Orthorhombic Al2In2BiAsSb2 from first principles

This crystal was built from In4PAsSb2 (I-42m; itself made from InP by substitution) by replacing 50% of the In by Al in an ordered pattern, then replacing P by Bi.

Method
Our DFT code relaxed the cell in r2SCAN, with our DFT code's soft PAW datasets, plane waves to 500 eV, Gaussian smearing of 0.1 eV. A copy was also relaxed with the hybrid HSE06 (our DFT code) and PBEsol (our DFT code).

Computing times, on virtual CPUs of a shared AMD EPYC server
Method | k-points | One run
r2SCAN (our DFT code) | 8×8×8 | 2.6 min on 2 CPUs
PBEsol (our DFT code) | 8×8×8 | 2.9 min on 1 CPU
TPSS (VASP) | 8×8×8 | not given
HSE06 (our DFT code) | 8×8×8 | 3 min on 16 CPUs
HISS (our DFT code) | 3×3×3 | 2 min on 1 CPU
One run is the wall time to compute the 8-atom cell from scratch, at fixed geometry with those k-points, plus any analysis of its bands, orbitals and charges, which differs between methods. Semilocal runs correct the energies, forces and stresses of HISS (our DFT code) for a coarse k-mesh, and a single run's time leaves them out.

Spin-orbit coupling is left out of the properties listed below, though the crystal holds Bi and Sb.

Properties
Band gap (eV): r2SCAN gives 0.49, HSE06 gives 0.71, PBEsol gives 0.11
Formation energy (eV/atom): r2SCAN gives −0.243, HSE06 gives −0.240, PBEsol gives −0.089
Volume per atom (Å³): r2SCAN gives 31.04, HSE06 gives 30.93, PBEsol gives 30.68
Bulk modulus (GPa): PBEsol gives 49
Harmonic-mean electron mass (m_e): r2SCAN gives 0.039, HSE06 gives 0.046

In r2SCAN the gap is direct. The hybrid HISS in our DFT code disagrees on the band gap, giving 1.13 eV. r2SCAN-L in the program VASP has no result, as it failed a test of convergence.

Stability
At 0 K, r2SCAN finds no imaginary vibration at the zone centre.

Structure
The crystal is orthorhombic (Fmm2). Its primitive cell in extended XYZ format, in Å:
8
Lattice="-4.4428 -6.2791 0 4.4428 -6.2791 0 0 6.2791 4.4508" pbc="T T T"
Bi 0 -0.121 0
As 0 -6.391 0
Al -2.054 -7.811 0
Al 2.054 -7.811 0
In 0 -4.746 2.092
In 0 1.533 2.359
Sb -2.221 -3.025 2.225
Sb 2.221 -3.025 2.225